Relaxed structures: Pb2ZrTiO6

In Pb2ZrTiO6, every Ti atom was replaced by Nb, Sn or Hf. Each began in the structure of Pb2ZrTiO6, and the atoms and the lattice relaxed within its symmetry.

Pb2ZrNbO6 (P4/mmm), unstable to distortion according to a learned potential, relaxed in PBEsol (VASP):
{"group": "P4/mmm", "cell": {"a": 5.785, "c": 4.094}, "sites": [["Nb", "1d", 0.5, 0.5, 0.5], ["O", "1a", 0, 0, 0], ["O", "1c", 0.5, 0.5, 0], ["O", "4k", 0.256, 0.256, 0.5], ["Pb", "2f", 0, 0.5, 0], ["Zr", "1b", 0, 0, 0.5]]}

Pb2ZrHfO6 (P4/mmm), unstable to distortion according to a learned potential, relaxed in PBEsol (VASP):
{"group": "P4/mmm", "cell": {"a": 5.834, "c": 4.125}, "sites": [["Hf", "1d", 0.5, 0.5, 0.5], ["O", "1a", 0, 0, 0], ["O", "1c", 0.5, 0.5, 0], ["O", "4k", 0.2513, 0.2513, 0.5], ["Pb", "2f", 0, 0.5, 0], ["Zr", "1b", 0, 0, 0.5]]}

Pb2ZrHfO6 (P4/mmm), held on the lattice of Pb2ZrTiO6, relaxed in PBEsol (VASP):
{"group": "P4/mmm", "cell": {"a": 5.684, "c": 4.061}, "sites": [["Hf", "1d", 0.5, 0.5, 0.5], ["O", "1a", 0, 0, 0], ["O", "1c", 0.5, 0.5, 0], ["O", "4k", 0.2511, 0.2511, 0.5], ["Pb", "2f", 0, 0.5, 0], ["Zr", "1b", 0, 0, 0.5]]}
